MgGeCSe (R3m)

The starting structure is that of InAs (F-43m), with In replaced by equal parts of Mg and Ge and As replaced by equal parts of C and Se in one ordered arrangement.

How was it computed?
We optimised the atoms and lattice with plane-wave PBEsol in VASP, keeping the symmetry. For comparison we relaxed it with the machine-learned potential MACE-MPA-0.

Computing times, on virtual CPUs of a shared server
Method | k-points | One run
PBEsol (VASP) | 11×11×11 | not given
r2SCAN+D3(BJ) (GPAW) | 11×11×11 | 4.3 min on 8 CPUs
MACE-MPA-0 | n/a | under 1 s on 1 CPU
One run is the wall time to compute the 4-atom cell from scratch, at fixed geometry with those k-points, plus any analysis of its bands, orbitals and charges, which differs between methods.

The formation energy's elemental references include diamond-cubic C.

Where are the atoms?
The crystal is trigonal (R3m). Its primitive cell in POSCAR format:
MgGeCSe
1.0
1.8683 3.236 0
-1.8683 3.236 0
0 -2.1573 6.4164
C Mg Ge Se
1 1 1 1
Direct
0.5028 0.5028 0.5084
0.1491 0.1491 0.4472
0.596 0.596 0.7881
0.0021 0.0021 0.0063

Mg has 3 C at 2.19 and 1 Se at 2.83 Å; Ge has 1 C at 1.79 and 3 Se at 2.57 Å.

What is known of its stability?
At 0 K, local-orbital LDA in the program SIESTA finds no imaginary vibration at the zone centre. In PBEsol it is unstable against its elements.

What does the calculation predict?
Property | PBEsol | MACE-MPA-0
Formation energy (eV/atom) | 0.331 | 0.265
Volume per atom (Å³) | 19.40 | 20.26
Bulk modulus (GPa) | n/a | 57
Highest TO phonon at Γ (cm⁻¹) | n/a | 604

It has no band gap in PBEsol. Local-orbital LDA in the program SIESTA disagrees on the highest TO phonon at Γ, giving 782 cm⁻¹.